Relaxed structures: Al6PAsSb4

In Al6PAsSb4, one Al atom in 24 (site 6 of 6) was replaced by B, Sn or Pb. All runs used one cell of 48 atoms, in which the atoms and the lattice relaxed.

Al6PAsSb4 (P1), relaxed in SOGGA11 (VASP):
48
Lattice="9.1434 6.3341 -0.0151 7.2046 -2.1108 8.2237 1.9371 -8.4436 -8.2378" pbc="T T T"
Al 7.712 -4.221 -7.033
Sb 12.135 -2.109 -5.979
Al 4.564 -6.333 -5.636
Sb 8.646 -4.225 -4.517
Sb 8.646 -0.002 -4.518
Al 1.065 -4.226 -4.155
Al 10.208 -2.114 -4.17
Sb 14.42 -4.219 -3.056
Sb 5.277 -6.331 -3.041
Sb 5.278 -2.108 -3.042
Al 6.808 -8.441 -2.552
Al 6.808 -4.219 -2.552
Al 6.809 0.003 -2.552
Sb 10.929 -6.33 -1.633
Sb 10.93 -2.108 -1.633
Sb 10.93 2.114 -1.633
Al 12.47 -4.219 -1.228
Al 3.327 -2.109 -1.213
Al 12.47 0.003 -1.228
P 7.62 -8.443 -0.305
P 7.621 -4.221 -0.305
P 7.621 0.001 -0.305
P 7.622 4.223 -0.305
Al 8.817 -6.332 -0.026
Al 17.96 -4.22 -0.041
Al 8.817 -2.11 -0.026
Al 8.817 2.112 -0.027
As 13.615 -4.221 0.949
As 13.615 0.001 0.949
As 4.472 -2.111 0.964
As 4.472 2.112 0.963
Al 5.774 -4.222 1.206
Al 14.917 -2.11 1.191
Al 5.774 0 1.205
Sb 10.196 -6.332 2.259
Sb 10.197 -2.11 2.259
Sb 10.197 2.112 2.259
Al 11.769 -4.222 2.587
Al 11.77 0.001 2.587
Al 11.77 4.223 2.587
Sb 6.708 -4.225 3.721
Sb 6.708 -0.003 3.721
Al 8.27 -2.115 4.068
Al 8.271 2.107 4.068
Sb 12.483 0.003 5.182
Al 14.014 2.114 5.671
Sb 8.992 -2.109 6.605
Al 10.532 0.003 7.01

Al6PAsSb4 (P1), relaxed in r2SCAN+rVV10 (our DFT code):
48
Lattice="9.1545 6.3171 -0.0067 7.2216 -2.1063 8.2105 1.9326 -8.4219 -8.2158" pbc="T T T"
Al 7.715 -4.21 -6.997
Sb 12.117 -2.104 -5.926
Al 4.523 -6.316 -5.599
Sb 8.656 -4.211 -4.496
Sb 8.656 0.001 -4.496
Al 1.036 -4.211 -4.132
Al 10.19 -2.105 -4.139
Sb 5.299 -6.317 -3.035
Sb 14.453 -4.212 -3.041
Sb 5.299 -2.106 -3.035
Al 6.812 -8.423 -2.561
Al 6.812 -4.212 -2.562
Al 6.812 0 -2.562
Sb 10.976 -6.317 -1.635
Sb 10.977 -2.106 -1.635
Sb 10.977 2.106 -1.635
Al 12.506 -4.211 -1.234
Al 3.351 -2.106 -1.228
Al 12.506 0 -1.235
P 7.637 -8.423 -0.309
P 7.637 -4.211 -0.31
P 7.637 0 -0.31
P 7.637 4.211 -0.31
Al 8.88 -6.317 -0.023
Al 18.035 -4.211 -0.029
Al 8.88 -2.106 -0.023
Al 8.88 2.106 -0.023
As 13.601 -4.211 0.972
As 4.446 -2.105 0.978
As 13.601 0.001 0.971
As 4.446 2.106 0.977
Al 5.782 -4.211 1.219
Al 14.937 -2.105 1.213
Al 5.782 0 1.219
Sb 10.185 -6.316 2.291
Sb 10.185 -2.105 2.291
Sb 10.185 2.106 2.291
Al 11.745 -4.211 2.611
Al 11.745 0 2.611
Al 11.745 4.212 2.61
Sb 6.723 -4.211 3.721
Sb 6.723 0 3.72
Al 8.257 -2.106 4.078
Al 8.257 2.105 4.077
Sb 12.52 -0.001 5.175
Al 14.034 2.105 5.648
Sb 9.044 -2.106 6.581
Al 10.573 -0.001 6.982

B substituting for Al (site 6 of 6) in Al6PAsSb4 (P1), 1 in 24, relaxed in r2SCAN (our DFT code):
48
Lattice="9.1114 6.295 -0.0061 7.189 -2.1001 8.1863 1.923 -8.3923 -8.1895" pbc="T T T"
Al 7.687 -4.291 -6.968
Sb 12.039 -2.093 -5.902
Al 4.574 -6.359 -5.602
Sb 8.623 -4.212 -4.469
Sb 8.588 0.01 -4.432
Al 1.067 -4.209 -4.106
Al 10.125 -2.091 -4.11
Sb 5.265 -6.299 -3.025
Sb 14.38 -4.188 -3.028
Sb 5.259 -2.108 -3.02
Al 6.805 -8.388 -2.635
Al 6.778 -4.203 -2.545
Al 6.733 -0.001 -2.461
Sb 10.935 -6.35 -1.64
Sb 10.87 -2.077 -1.597
Sb 10.909 2.114 -1.58
Al 12.412 -4.198 -1.231
Al 3.34 -2.038 -1.191
Al 12.436 0.004 -1.219
P 7.596 -8.392 -0.346
P 7.605 -4.198 -0.3
P 7.598 4.191 -0.307
P 7.379 0.006 -0.108
Al 8.847 -6.308 -0.02
Al 17.939 -4.192 -0.03
Al 8.763 -2.066 0.028
Al 8.78 2.073 0.028
As 13.546 -4.246 0.962
As 4.565 -1.839 0.982
As 13.554 0.04 0.968
As 4.57 1.848 0.991
Al 5.76 -4.105 1.216
Al 14.867 -2.1 1.211
B 5.789 0.007 1.194
Sb 10.184 -6.342 2.275
Sb 10.15 -2.103 2.285
Sb 10.199 2.144 2.274
Al 11.699 -4.212 2.598
Al 11.699 0.006 2.592
Al 11.765 4.269 2.582
Sb 6.625 0.013 3.442
Sb 6.704 -4.211 3.705
Al 8.173 -2.062 4
Al 8.228 2.06 4.019
Sb 12.458 0 5.155
Al 13.969 2.096 5.631
Sb 8.956 -2.076 6.511
Al 10.565 -0.06 7

B substituting for Al (site 6 of 6) in Al6PAsSb4 (P1), 1 in 24, relaxed in PBEsol (our DFT code):
48
Lattice="9.0772 6.2761 -0.0086 7.1602 -2.0943 8.1582 1.9177 -8.3668 -8.1629" pbc="T T T"
Al 7.659 -4.289 -6.946
Sb 12 -2.086 -5.89
Al 4.573 -6.344 -5.588
Sb 8.592 -4.203 -4.455
Sb 8.551 0.012 -4.416
Al 1.077 -4.2 -4.095
Al 10.091 -2.083 -4.102
Sb 5.241 -6.282 -3.013
Sb 14.322 -4.174 -3.017
Sb 5.234 -2.103 -3.007
Al 6.788 -8.362 -2.633
Al 6.753 -4.191 -2.534
Al 6.709 -0.002 -2.445
Sb 10.887 -6.336 -1.635
Sb 10.814 -2.069 -1.589
Sb 10.859 2.11 -1.569
Al 12.353 -4.184 -1.227
Al 3.317 -2.027 -1.181
Al 12.382 0.003 -1.215
P 7.568 -8.367 -0.347
P 7.579 -4.186 -0.296
P 7.571 4.177 -0.304
P 7.34 0.007 -0.094
Al 8.805 -6.289 -0.02
Al 17.862 -4.18 -0.032
Al 8.713 -2.055 0.031
Al 8.734 2.061 0.03
As 13.505 -4.239 0.952
As 4.564 -1.812 0.977
As 13.515 0.045 0.96
As 4.57 1.823 0.986
Al 5.736 -4.08 1.21
Al 14.813 -2.094 1.203
B 5.766 0.008 1.189
Sb 10.158 -6.328 2.258
Sb 10.119 -2.098 2.268
Sb 10.174 2.144 2.254
Al 11.664 -4.2 2.586
Al 11.662 0.006 2.577
Al 11.736 4.262 2.57
Sb 6.595 0.016 3.409
Sb 6.678 -4.203 3.69
Al 8.14 -2.053 3.975
Al 8.206 2.049 3.997
Sb 12.404 -0.002 5.136
Al 13.916 2.088 5.612
Sb 8.907 -2.067 6.484
Al 10.52 -0.064 6.982

B substituting for Al (site 6 of 6) in Al6PAsSb4 (P1), 1 in 24, relaxed in SOGGA11 (VASP):
48
Lattice="9.0559 6.2921 -0.0213 7.132 -2.0998 8.1724 1.9252 -8.389 -8.1905" pbc="T T T"
Al 7.638 -4.319 -6.989
Sb 12.004 -2.093 -5.937
Al 4.62 -6.366 -5.625
Sb 8.573 -4.224 -4.482
Sb 8.525 0.017 -4.445
Al 1.114 -4.214 -4.127
Al 10.084 -2.088 -4.14
Sb 5.224 -6.306 -3.022
Sb 14.285 -4.18 -3.032
Sb 5.21 -2.111 -3.013
Al 6.805 -8.384 -2.636
Al 6.747 -4.205 -2.523
Al 6.698 0.001 -2.435
Sb 10.831 -6.354 -1.642
Sb 10.749 -2.069 -1.596
Sb 10.805 2.114 -1.58
Al 12.301 -4.189 -1.229
Al 3.284 -2.026 -1.168
Al 12.338 -0.001 -1.22
P 7.543 -8.389 -0.346
P 7.55 -4.194 -0.286
P 7.545 4.181 -0.298
P 7.312 0.008 -0.09
Al 8.737 -6.303 -0.019
Al 17.772 -4.195 -0.041
Al 8.643 -2.053 0.029
Al 8.67 2.058 0.024
As 13.507 -4.258 0.918
As 13.513 0.049 0.927
As 4.575 -1.797 0.954
As 4.583 1.812 0.968
Al 5.698 -4.072 1.19
Al 14.77 -2.101 1.171
B 5.756 0.009 1.169
Sb 10.172 -6.348 2.224
Sb 10.121 -2.108 2.237
Sb 10.188 2.159 2.215
Al 11.673 0.004 2.547
Al 11.685 -4.21 2.562
Al 11.761 4.281 2.552
Sb 6.58 0.02 3.392
Sb 6.648 -4.223 3.682
Al 8.133 -2.062 3.956
Al 8.222 2.051 3.982
Sb 12.347 -0.001 5.139
Al 13.88 2.09 5.633
Sb 8.832 -2.067 6.497
Al 10.465 -0.065 7.013

B substituting for Al (site 6 of 6) in Al6PAsSb4 (P1), 1 in 24, relaxed in r2SCAN+rVV10 (our DFT code):
48
Lattice="9.0837 6.2767 -0.0076 7.1659 -2.0941 8.1633 1.9184 -8.368 -8.1678" pbc="T T T"
Al 7.662 -4.281 -6.951
Sb 12.006 -2.087 -5.889
Al 4.566 -6.341 -5.589
Sb 8.597 -4.201 -4.459
Sb 8.56 0.01 -4.422
Al 1.069 -4.198 -4.096
Al 10.097 -2.084 -4.102
Sb 5.248 -6.281 -3.017
Sb 14.335 -4.175 -3.022
Sb 5.242 -2.102 -3.012
Al 6.788 -8.364 -2.63
Al 6.759 -4.191 -2.538
Al 6.715 -0.002 -2.454
Sb 10.899 -6.333 -1.636
Sb 10.833 -2.071 -1.593
Sb 10.873 2.108 -1.576
Al 12.371 -4.185 -1.229
Al 3.326 -2.032 -1.187
Al 12.397 0.003 -1.218
P 7.573 -8.368 -0.345
P 7.582 -4.186 -0.298
P 7.575 4.178 -0.305
P 7.356 0.006 -0.106
Al 8.816 -6.289 -0.02
Al 17.881 -4.181 -0.031
Al 8.732 -2.059 0.028
Al 8.75 2.065 0.028
As 13.507 -4.235 0.956
As 4.554 -1.83 0.978
As 13.516 0.041 0.962
As 4.559 1.839 0.987
Al 5.74 -4.09 1.211
Al 14.821 -2.094 1.205
B 5.771 0.007 1.19
Sb 10.157 -6.325 2.266
Sb 10.122 -2.097 2.276
Sb 10.171 2.139 2.264
Al 11.667 -4.2 2.589
Al 11.667 0.005 2.582
Al 11.734 4.257 2.573
Sb 6.603 0.014 3.428
Sb 6.682 -4.2 3.693
Al 8.148 -2.055 3.986
Al 8.206 2.053 4.006
Sb 12.417 -0.001 5.139
Al 13.926 2.089 5.615
Sb 8.923 -2.07 6.493
Al 10.53 -0.06 6.981

B substituting for Al (site 6 of 6) in Al6PAsSb4 (P1), 1 in 24, relaxed in HSE06 (our DFT code):
48
Lattice="9.0965 6.2844 -0.0078 7.1771 -2.0986 8.172 1.9241 -8.3822 -8.1778" pbc="T T T"
Al 7.679 -4.292 -6.958
Sb 12.023 -2.094 -5.896
Al 4.572 -6.353 -5.594
Sb 8.614 -4.21 -4.462
Sb 8.577 0.008 -4.424
Al 1.071 -4.205 -4.099
Al 10.112 -2.09 -4.106
Sb 5.26 -6.292 -3.021
Sb 14.361 -4.185 -3.026
Sb 5.252 -2.106 -3.016
Al 6.801 -8.378 -2.638
Al 6.77 -4.198 -2.543
Al 6.724 -0.003 -2.458
Sb 10.921 -6.348 -1.641
Sb 10.852 -2.077 -1.596
Sb 10.892 2.109 -1.577
Al 12.391 -4.195 -1.234
Al 3.333 -2.034 -1.19
Al 12.416 0 -1.222
P 7.588 -8.383 -0.35
P 7.597 -4.195 -0.301
P 7.587 4.183 -0.308
P 7.364 0.004 -0.106
Al 8.836 -6.302 -0.023
Al 17.914 -4.191 -0.035
Al 8.747 -2.063 0.027
Al 8.764 2.066 0.027
As 13.526 -4.246 0.957
As 4.564 -1.827 0.981
As 13.534 0.039 0.964
As 4.568 1.835 0.99
Al 5.754 -4.096 1.213
Al 14.848 -2.101 1.206
B 5.778 0.006 1.193
Sb 10.172 -6.338 2.268
Sb 10.135 -2.103 2.279
Sb 10.184 2.141 2.267
Al 11.681 -4.21 2.594
Al 11.68 0.004 2.587
Al 11.748 4.263 2.577
Sb 6.612 0.012 3.424
Sb 6.696 -4.208 3.698
Al 8.158 -2.059 3.989
Al 8.215 2.053 4.009
Sb 12.438 -0.003 5.144
Al 13.947 2.09 5.618
Sb 8.94 -2.075 6.497
Al 10.548 -0.064 6.987

Sn substituting for Al (site 6 of 6) in Al6PAsSb4 (P1), 1 in 24, relaxed in r2SCAN (our DFT code):
48
Lattice="9.1868 6.3982 -0.0099 7.2449 -2.1342 8.2419 1.9424 -8.5303 -8.2495" pbc="T T T"
As 6.31 -6.152 -7.285
Al 7.75 -4.161 -7.037
Sb 12.197 -2.13 -5.956
Al 4.502 -6.346 -5.605
Sb 8.689 -4.239 -4.526
Sb 8.704 -0.013 -4.544
Al 10.244 -2.129 -4.168
Sb 14.511 -4.275 -3.052
Sb 5.334 -6.392 -3.044
Sb 5.337 -2.133 -3.043
Al 6.843 -4.262 -2.571
Al 6.859 -0.006 -2.609
Al 6.812 -8.537 -2.539
Sb 11.005 -6.373 -1.657
Sb 11.039 -2.135 -1.657
Sb 11.014 2.114 -1.67
Al 3.354 -2.178 -1.259
Al 12.551 -4.263 -1.245
Al 12.553 -0.002 -1.245
P 7.79 -0.004 -0.4
P 7.675 -8.535 -0.301
P 7.675 -4.276 -0.312
P 7.681 4.284 -0.312
Al 8.908 -6.402 -0.03
Al 18.115 -4.259 -0.035
Al 8.94 -2.155 -0.034
Al 8.929 2.152 -0.036
As 13.638 -4.223 0.969
As 4.366 -2.381 0.97
As 13.644 -0.042 0.972
Al 5.812 -4.361 1.223
Al 14.983 -2.138 1.203
Sn 5.709 -0.004 1.215
Sb 10.19 -6.37 2.308
Sb 10.229 -2.133 2.302
Sb 10.194 2.104 2.306
Al 11.782 -4.264 2.624
Al 11.787 -0.005 2.628
Al 11.744 4.218 2.636
Sb 6.744 -4.262 3.742
Sb 6.809 -0.017 3.868
Al 8.249 -6.401 4.087
Al 8.317 -2.172 4.116
Al 8.264 2.168 4.09
Sb 12.588 -0.002 5.202
Al 14.085 2.138 5.676
Sb 9.118 -2.139 6.633
Al 10.592 0.043 6.975

Sn substituting for Al (site 6 of 6) in Al6PAsSb4 (P1), 1 in 24, relaxed in PBEsol (our DFT code):
48
Lattice="9.142 6.3901 -0.0104 7.2082 -2.1302 8.2169 1.9326 -8.5182 -8.2255" pbc="T T T"
As 6.297 -6.185 -7.267
Al 7.721 -4.166 -7.02
Sb 12.134 -2.125 -5.951
Al 4.482 -6.35 -5.586
Sb 8.644 -4.234 -4.512
Sb 8.661 -0.01 -4.527
Al 10.196 -2.125 -4.158
Sb 5.301 -6.382 -3.032
Sb 14.434 -4.267 -3.042
Sb 5.306 -2.132 -3.035
Al 6.808 -4.257 -2.559
Al 6.819 -0.007 -2.595
Al 6.772 -8.524 -2.527
Sb 10.948 2.114 -1.657
Sb 10.944 -6.372 -1.641
Sb 10.969 -2.13 -1.646
Al 3.324 -2.163 -1.263
Al 12.477 -4.258 -1.239
Al 12.479 0 -1.239
P 7.743 -0.004 -0.383
P 7.639 -8.522 -0.299
P 7.644 -4.27 -0.311
P 7.648 4.279 -0.311
Al 8.841 -6.397 -0.03
Al 17.996 -4.249 -0.036
Al 8.871 -2.158 -0.03
Al 8.859 2.156 -0.034
As 13.58 -4.224 0.962
As 4.365 -2.333 0.961
As 13.585 -0.03 0.965
Al 5.792 -4.344 1.215
Al 14.91 -2.132 1.198
Sn 5.705 -0.003 1.229
Sb 10.151 -6.365 2.286
Sb 10.192 -2.129 2.28
Sb 10.161 2.108 2.282
Al 11.731 -4.261 2.612
Al 11.736 -0.001 2.616
Al 11.693 4.228 2.628
Sb 6.71 -4.256 3.727
Sb 6.788 -0.012 3.862
Al 8.219 -6.391 4.069
Al 8.288 -2.176 4.091
Al 8.243 2.175 4.074
Sb 12.524 0 5.184
Al 14.015 2.137 5.661
Sb 9.049 -2.132 6.613
Al 10.533 0.03 6.947

Sn substituting for Al (site 6 of 6) in Al6PAsSb4 (P1), 1 in 24, relaxed in SOGGA11 (VASP):
48
Lattice="9.1109 6.4053 -0.0187 7.1791 -2.1394 8.2252 1.9306 -8.5343 -8.2336" pbc="T T T"
As 6.304 -6.224 -7.293
Al 7.706 -4.184 -7.045
Sb 12.116 -2.13 -6.001
Al 4.499 -6.373 -5.606
Sb 8.608 -4.238 -4.523
Sb 8.632 -0.011 -4.54
Al 10.192 -2.13 -4.179
Sb 5.268 -6.395 -3.031
Sb 14.362 -4.276 -3.046
Sb 5.271 -2.137 -3.032
Al 6.798 -0.009 -2.576
Al 6.742 -8.544 -2.511
Al 6.786 -4.266 -2.538
Sb 10.877 -6.392 -1.629
Sb 10.893 -2.128 -1.636
Sb 10.876 2.116 -1.649
Al 3.28 -2.156 -1.255
Al 12.403 -4.264 -1.223
Al 12.417 0 -1.226
P 7.707 -0.003 -0.359
P 7.603 -8.539 -0.29
P 7.623 -4.286 -0.304
P 7.622 4.292 -0.309
Al 8.761 -6.419 -0.022
Al 17.873 -4.252 -0.04
Al 8.784 -2.171 -0.018
Al 8.774 2.17 -0.027
As 13.564 -4.243 0.94
As 4.38 -2.31 0.942
As 13.571 -0.02 0.944
Al 5.784 -4.344 1.203
Al 14.851 -2.135 1.181
Sn 5.691 0.001 1.245
Sb 10.201 -2.137 2.246
Sb 10.164 2.11 2.248
Sb 10.146 -6.381 2.261
Al 11.738 -4.277 2.595
Al 11.744 -0.002 2.597
Al 11.688 4.247 2.605
Sb 6.68 -4.268 3.728
Sb 6.785 -0.015 3.874
Al 8.213 -6.409 4.062
Al 8.3 -2.201 4.071
Al 8.251 2.199 4.059
Sb 12.473 -0.004 5.189
Al 13.963 2.144 5.682
Sb 8.968 -2.136 6.63
Al 10.474 0.015 6.955

Sn substituting for Al (site 6 of 6) in Al6PAsSb4 (P1), 1 in 24, relaxed in r2SCAN+rVV10 (our DFT code):
48
Lattice="9.1502 6.3846 -0.0109 7.2148 -2.1293 8.2156 1.9356 -8.5121 -8.2247" pbc="T T T"
As 6.294 -6.139 -7.264
Al 7.724 -4.148 -7.016
Sb 12.155 -2.125 -5.942
Al 4.489 -6.333 -5.589
Sb 8.655 -4.228 -4.513
Sb 8.669 -0.014 -4.532
Al 10.208 -2.124 -4.157
Sb 5.311 -6.377 -3.034
Sb 14.451 -4.265 -3.045
Sb 5.313 -2.129 -3.034
Al 6.817 -4.253 -2.562
Al 6.83 -0.007 -2.599
Al 6.784 -8.519 -2.534
Sb 10.958 -6.361 -1.654
Sb 10.963 2.108 -1.663
Sb 10.989 -2.129 -1.65
Al 3.336 -2.173 -1.257
Al 12.495 -4.254 -1.243
Al 12.499 -0.002 -1.241
P 7.753 -0.004 -0.39
P 7.647 -8.517 -0.301
P 7.648 -4.268 -0.31
P 7.654 4.277 -0.309
Al 8.868 -6.391 -0.03
Al 18.039 -4.248 -0.036
Al 8.896 -2.152 -0.029
Al 8.884 2.148 -0.032
As 13.585 -4.214 0.962
As 4.355 -2.375 0.964
As 13.593 -0.042 0.966
Al 5.792 -4.354 1.219
Al 14.922 -2.134 1.195
Sn 5.677 -0.004 1.208
Sb 10.153 -6.358 2.297
Sb 10.193 -2.128 2.292
Sb 10.159 2.099 2.296
Al 11.738 -4.256 2.614
Al 11.744 -0.005 2.617
Al 11.701 4.211 2.625
Sb 6.717 -4.253 3.729
Sb 6.779 -0.017 3.846
Al 8.217 -6.388 4.072
Al 8.286 -2.167 4.1
Al 8.232 2.163 4.072
Sb 12.537 -0.001 5.184
Al 14.028 2.134 5.658
Sb 9.078 -2.132 6.612
Al 10.548 0.043 6.952

Sn substituting for Al (site 6 of 6) in Al6PAsSb4 (P1), 1 in 24, relaxed in HSE06 (our DFT code):
48
Lattice="9.171 6.3915 -0.0105 7.2326 -2.133 8.2309 1.9421 -8.5248 -8.2409" pbc="T T T"
As 6.307 -6.161 -7.277
Al 7.742 -4.162 -7.029
Sb 12.176 -2.131 -5.951
Al 4.495 -6.345 -5.597
Sb 8.677 -4.239 -4.521
Sb 8.692 -0.014 -4.538
Al 10.227 -2.129 -4.165
Sb 14.489 -4.274 -3.05
Sb 5.326 -6.388 -3.04
Sb 5.329 -2.133 -3.04
Al 6.833 -4.261 -2.57
Al 6.847 -0.007 -2.607
Al 6.802 -8.531 -2.54
Sb 10.99 -6.372 -1.657
Sb 11.02 -2.136 -1.657
Sb 10.995 2.111 -1.669
Al 3.347 -2.174 -1.261
Al 12.53 -4.262 -1.247
Al 12.53 -0.004 -1.247
P 7.772 -0.006 -0.396
P 7.666 -8.53 -0.304
P 7.665 -4.274 -0.314
P 7.669 4.279 -0.313
Al 8.895 -6.4 -0.033
Al 18.085 -4.258 -0.039
Al 8.925 -2.156 -0.035
Al 8.913 2.15 -0.037
As 13.617 -4.225 0.966
As 4.365 -2.367 0.968
As 13.622 -0.042 0.969
Al 5.805 -4.357 1.221
Al 14.961 -2.139 1.199
Sn 5.705 -0.005 1.216
Sb 10.176 -6.369 2.302
Sb 10.214 -2.133 2.297
Sb 10.179 2.102 2.301
Al 11.762 -4.264 2.62
Al 11.767 -0.006 2.624
Al 11.723 4.216 2.633
Sb 6.735 -4.261 3.736
Sb 6.799 -0.017 3.861
Al 8.238 -6.397 4.079
Al 8.304 -2.171 4.108
Al 8.253 2.166 4.084
Sb 12.567 -0.003 5.194
Al 14.061 2.134 5.666
Sb 9.1 -2.138 6.622
Al 10.573 0.039 6.963

Pb substituting for Al (site 6 of 6) in Al6PAsSb4 (P1), 1 in 24, relaxed in r2SCAN (our DFT code):
48
Lattice="9.2251 6.3861 -0.0124 7.2741 -2.132 8.2609 1.9533 -8.5148 -8.2694" pbc="T T T"
As 6.278 -6.096 -7.308
Al 7.781 -4.156 -7.056
Sb 12.242 -2.13 -5.973
Al 4.5 -6.326 -5.614
Sb 8.747 -0.014 -4.568
Sb 8.719 -4.234 -4.541
Al 10.287 -2.131 -4.183
Sb 5.357 -6.383 -3.054
Sb 14.575 -4.272 -3.065
Sb 5.365 -2.122 -3.054
Al 6.87 -4.254 -2.583
Al 6.906 -0.003 -2.637
Al 6.838 -8.525 -2.524
Sb 11.053 -6.347 -1.661
Sb 11.108 -2.143 -1.676
Sb 11.077 2.115 -1.697
Al 3.381 -2.178 -1.266
Al 12.612 -0.003 -1.256
Al 12.624 -4.259 -1.248
P 7.898 -0.006 -0.476
P 7.704 -8.52 -0.289
P 7.702 -4.262 -0.32
P 7.707 4.269 -0.318
Al 9.007 -2.152 -0.059
Al 8.995 2.145 -0.061
Al 8.951 -6.385 -0.033
Al 18.195 -4.258 -0.039
As 13.694 -4.212 0.976
As 4.33 -2.424 0.975
As 13.693 -0.045 0.973
Al 5.836 -4.353 1.226
Al 15.05 -2.133 1.208
Pb 5.761 -0.004 1.239
Sb 10.217 -6.348 2.316
Sb 10.263 -2.129 2.303
Sb 10.212 2.087 2.312
Al 11.829 -4.253 2.631
Al 11.831 -0.006 2.635
Al 11.77 4.195 2.646
Sb 6.766 -4.251 3.751
Sb 6.86 -0.025 3.975
Al 8.276 -6.385 4.092
Al 8.363 -2.179 4.141
Al 8.294 2.167 4.112
Sb 12.636 -0.007 5.213
Al 14.14 2.129 5.684
Sb 9.162 -2.145 6.658
Al 10.626 0.049 6.983

Pb substituting for Al (site 6 of 6) in Al6PAsSb4 (P1), 1 in 24, relaxed in PBEsol (our DFT code):
48
Lattice="9.19 6.3707 -0.0116 7.2469 -2.1265 8.2364 1.9447 -8.4936 -8.244" pbc="T T T"
As 6.267 -6.089 -7.288
Al 7.757 -4.144 -7.036
Sb 12.201 -2.123 -5.961
Al 4.488 -6.311 -5.596
Sb 8.712 -0.016 -4.554
Sb 8.683 -4.22 -4.527
Al 10.254 -2.125 -4.172
Sb 14.513 -4.261 -3.053
Sb 5.333 -6.367 -3.043
Sb 5.34 -2.118 -3.045
Al 6.844 -4.243 -2.571
Al 6.878 -0.004 -2.624
Al 6.809 -8.505 -2.512
Sb 11.002 -6.333 -1.652
Sb 11.056 -2.134 -1.667
Sb 11.022 2.108 -1.688
Al 3.36 -2.172 -1.264
Al 12.566 -4.25 -1.241
Al 12.557 0 -1.25
P 7.859 -0.005 -0.46
P 7.677 -8.499 -0.284
P 7.679 -4.252 -0.316
P 7.683 4.26 -0.314
Al 8.96 -2.146 -0.054
Al 8.946 2.142 -0.057
Al 8.906 -6.372 -0.032
Al 18.115 -4.245 -0.037
As 13.646 -4.203 0.972
As 4.324 -2.414 0.969
As 13.648 -0.042 0.968
Al 5.822 -4.344 1.223
Al 14.992 -2.128 1.204
Pb 5.737 -0.007 1.243
Sb 10.183 -6.332 2.303
Sb 10.234 -2.122 2.289
Sb 10.18 2.083 2.299
Al 11.789 -4.245 2.623
Al 11.794 -0.003 2.627
Al 11.731 4.188 2.638
Sb 6.739 -4.236 3.74
Sb 6.838 -0.025 3.964
Al 8.244 -6.369 4.076
Al 8.342 -2.175 4.125
Al 8.266 2.166 4.095
Sb 12.587 -0.007 5.199
Al 14.087 2.126 5.671
Sb 9.12 -2.139 6.642
Al 10.581 0.047 6.96

Pb substituting for Al (site 6 of 6) in Al6PAsSb4 (P1), 1 in 24, relaxed in SOGGA11 (VASP):
48
Lattice="9.1439 6.4121 -0.02 7.2026 -2.1397 8.2359 1.943 -8.5496 -8.2533" pbc="T T T"
As 6.275 -6.079 -7.314
Al 7.746 -4.137 -7.065
Sb 12.201 -2.135 -6.013
Al 4.507 -6.335 -5.62
Sb 8.67 -0.037 -4.58
Sb 8.647 -4.225 -4.542
Al 10.259 -2.135 -4.196
Sb 14.419 -4.287 -3.06
Sb 5.309 -6.406 -3.043
Sb 5.301 -2.134 -3.036
Al 6.82 -4.266 -2.551
Al 6.86 -0.016 -2.602
Al 6.78 -8.567 -2.507
Sb 10.906 -6.381 -1.67
Sb 10.966 -2.132 -1.653
Sb 10.911 2.103 -1.689
Al 3.303 -2.207 -1.257
Al 12.46 -4.277 -1.239
Al 12.481 0.009 -1.239
P 7.795 -0.007 -0.421
P 7.639 -8.557 -0.284
P 7.658 -4.286 -0.31
P 7.661 4.301 -0.307
Al 17.981 -4.26 -0.05
Al 8.814 -6.425 -0.039
Al 8.853 -2.16 -0.039
Al 8.83 2.159 -0.046
As 13.596 -4.228 0.935
As 4.325 -2.481 0.945
As 13.618 -0.044 0.946
Al 5.82 -4.395 1.208
Al 14.905 -2.149 1.166
Pb 5.617 -0.011 1.214
Sb 10.144 -6.366 2.277
Sb 10.232 -2.135 2.256
Sb 10.149 2.084 2.273
Al 11.772 -4.28 2.6
Al 11.787 0.001 2.607
Al 11.701 4.199 2.61
Sb 6.703 -4.246 3.742
Sb 6.8 -0.045 3.928
Al 8.192 -6.415 4.053
Al 8.35 -2.194 4.113
Al 8.215 2.182 4.059
Sb 12.532 -0.009 5.203
Al 14.014 2.152 5.693
Sb 9.057 -2.144 6.665
Al 10.511 0.063 6.963

Pb substituting for Al (site 6 of 6) in Al6PAsSb4 (P1), 1 in 24, relaxed in r2SCAN+rVV10 (our DFT code):
48
Lattice="9.1935 6.3695 -0.0128 7.2486 -2.1261 8.2358 1.9469 -8.4926 -8.245" pbc="T T T"
As 6.261 -6.076 -7.288
Al 7.757 -4.142 -7.035
Sb 12.205 -2.124 -5.958
Al 4.489 -6.309 -5.597
Sb 8.716 -0.016 -4.556
Sb 8.689 -4.221 -4.528
Al 10.257 -2.125 -4.172
Sb 14.522 -4.26 -3.057
Sb 5.338 -6.366 -3.045
Sb 5.345 -2.117 -3.045
Al 6.848 -4.242 -2.575
Al 6.882 -0.004 -2.627
Al 6.814 -8.503 -2.518
Sb 11.011 -6.332 -1.657
Sb 11.065 -2.136 -1.669
Sb 11.033 2.108 -1.69
Al 3.367 -2.172 -1.264
Al 12.566 -0.002 -1.252
Al 12.577 -4.249 -1.245
P 7.867 -0.006 -0.467
P 7.679 -8.498 -0.288
P 7.678 -4.252 -0.317
P 7.684 4.259 -0.315
Al 8.97 -2.146 -0.055
Al 8.957 2.141 -0.058
Al 8.917 -6.37 -0.033
Al 18.13 -4.246 -0.039
As 13.648 -4.201 0.971
As 4.317 -2.423 0.97
As 13.649 -0.044 0.968
Al 5.819 -4.344 1.222
Al 14.997 -2.128 1.202
Pb 5.73 -0.005 1.233
Sb 10.184 -6.331 2.307
Sb 10.232 -2.123 2.294
Sb 10.18 2.081 2.303
Al 11.791 -4.243 2.622
Al 11.795 -0.005 2.626
Al 11.733 4.185 2.637
Sb 6.742 -4.238 3.739
Sb 6.834 -0.025 3.955
Al 8.246 -6.369 4.078
Al 8.338 -2.172 4.126
Al 8.265 2.161 4.095
Sb 12.592 -0.007 5.197
Al 14.092 2.125 5.667
Sb 9.129 -2.138 6.639
Al 10.588 0.049 6.961
